Relaxed structures: NaNiO2

In NaNiO2, a fraction x of the Na atoms was replaced by Li. Every composition used one cell of 8 atoms with 2 of these sites, and the atoms and the lattice relaxed.

NaNiO2 (P21/c), spin-polarized, relaxed in BEEF-vdW (VASP):
{"group": "P2_1/c", "cell": {"a": 5.488, "b": 3.073, "c": 5.124, "beta": 106.71}, "sites": [["Na", "2a", 0, 0, 0], ["Ni", "2d", 0.5, 0, 0.5], ["O", "4e", 0.3066, 0.0454, 0.7625]]}

NaNiO2 (P21/c), spin-polarized, relaxed in WC (SIESTA):
{"group": "P2_1/c", "cell": {"a": 5.404, "b": 2.994, "c": 5.068, "beta": 107.49}, "sites": [["Na", "2a", 0, 0, 0], ["Ni", "2d", 0.5, 0, 0.5], ["O", "4e", 0.3084, 0.0308, 0.7658]]}

NaLiNi2O4 (P-1), spin-polarized, relaxed in PBEsol (our DFT code):
{"group": "P-1", "cell": {"a": 2.979, "b": 4.972, "c": 5.174, "alpha": 72.86, "beta": 87.03, "gamma": 89.85}, "sites": [["Li", "1a", 0, 0, 0], ["Na", "1e", 0.5, 0.5, 0], ["Ni", "1f", 0.5, 0, 0.5], ["Ni", "1g", 0, 0.5, 0.5], ["O", "2i", 0.032, 0.7669, 0.7002], ["O", "2i", 0.4237, 0.2523, 0.707]]}

NaLiNi2O4 (P-1), spin-polarized, relaxed in BEEF-vdW (VASP):
{"group": "P-1", "cell": {"a": 3.04, "b": 5.066, "c": 5.258, "alpha": 72.91, "beta": 86.73, "gamma": 89.94}, "sites": [["Li", "1a", 0, 0, 0], ["Na", "1e", 0.5, 0.5, 0], ["Ni", "1f", 0.5, 0, 0.5], ["Ni", "1g", 0, 0.5, 0.5], ["O", "2i", 0.0324, 0.7654, 0.7028], ["O", "2i", 0.418, 0.2499, 0.7108]]}

NaLiNi2O4 (P-1), spin-polarized, relaxed in HSE06 (our DFT code):
{"group": "P-1", "cell": {"a": 2.971, "b": 4.929, "c": 5.221, "alpha": 106.59, "beta": 93.31, "gamma": 90.05}, "sites": [["Li", "1a", 0, 0, 0], ["Na", "1e", 0.5, 0.5, 0], ["Ni", "1f", 0.5, 0, 0.5], ["Ni", "1g", 0, 0.5, 0.5], ["O", "2i", 0.0341, 0.7628, 0.2992], ["O", "2i", 0.4179, 0.2524, 0.2931]]}

LiNiO2 (P21/c), spin-polarized, relaxed in PBEsol (our DFT code):
{"group": "P2_1/c", "cell": {"a": 4.879, "b": 2.924, "c": 4.889, "beta": 107.64}, "sites": [["Li", "2a", 0, 0, 0], ["Ni", "2d", 0.5, 0, 0.5], ["O", "4e", 0.2784, 0.0521, 0.755]]}

LiNiO2 (P21/c), spin-polarized, relaxed in BEEF-vdW (VASP):
{"group": "P2_1/c", "cell": {"a": 4.952, "b": 2.972, "c": 4.972, "beta": 107.59}, "sites": [["Li", "2a", 0, 0, 0], ["Ni", "2d", 0.5, 0, 0.5], ["O", "4e", 0.2746, 0.0531, 0.7533]]}

LiNiO2 (P21/c), spin-polarized, relaxed in HSE06 (our DFT code):
{"group": "P2_1/c", "cell": {"a": 4.918, "b": 2.913, "c": 4.855, "beta": 107.15}, "sites": [["Li", "2a", 0, 0, 0], ["Ni", "2d", 0.5, 0, 0.5], ["O", "4e", 0.2792, 0.054, 0.7539]]}
